Relaxed structures: Hf2VSnSe8

Shear strain was applied to Hf2VSnSe8 between [11-20] and [1-100]. The strain is the decrease of the right angle between them, in hundredths of a radian. Only the atoms relaxed in the strained cells.

Hf2VSnSe8 (P-3m1), +1.5% shear strain between [11-20] and [1-100], spin-polarized, relaxed in PBE+D3(BJ) (VASP):
{"group": "P-1", "cell": {"a": 3.656, "b": 3.68, "c": 23.818, "alpha": 90.0, "beta": 90.0, "gamma": 119.35}, "sites": [["Hf", "2i", 0.0001, 0.9996, 0.2578], ["Se", "2i", 0.3333, 0.665, 0.6749], ["Se", "2i", 0.3333, 0.665, 0.9309], ["Se", "2i", 0.3334, 0.6652, 0.4409], ["Se", "2i", 0.3335, 0.664, 0.1907], ["Sn", "1a", 0, 0, 0], ["V", "1b", 0, 0, 0.5]]}

Hf2VSnSe8 (P-3m1), +3% shear strain between [11-20] and [1-100], spin-polarized, relaxed in PBE+D3(BJ) (VASP):
{"group": "P-1", "cell": {"a": 3.633, "b": 3.681, "c": 23.818, "alpha": 90.0, "beta": 90.0, "gamma": 118.71}, "sites": [["Hf", "2i", 0.0003, 0.9992, 0.2579], ["Se", "2i", 0.3331, 0.6635, 0.6749], ["Se", "2i", 0.3334, 0.6633, 0.9309], ["Se", "2i", 0.3336, 0.664, 0.4409], ["Se", "2i", 0.3339, 0.6614, 0.1907], ["Sn", "1a", 0, 0, 0], ["V", "1b", 0, 0, 0.5]]}

Hf2VSnSe8 (P-3m1), +4.5% shear strain between [11-20] and [1-100], spin-polarized, relaxed in PBE+D3(BJ) (VASP):
{"group": "P-1", "cell": {"a": 3.609, "b": 3.681, "c": 23.818, "alpha": 90.0, "beta": 90.0, "gamma": 118.05}, "sites": [["Hf", "2i", 0.0005, 0.9987, 0.2579], ["Se", "2i", 0.3329, 0.662, 0.6749], ["Se", "2i", 0.3335, 0.6617, 0.9309], ["Se", "2i", 0.3337, 0.6628, 0.4409], ["Se", "2i", 0.3345, 0.6587, 0.1907], ["Sn", "1a", 0, 0, 0], ["V", "1b", 0, 0, 0.5]]}
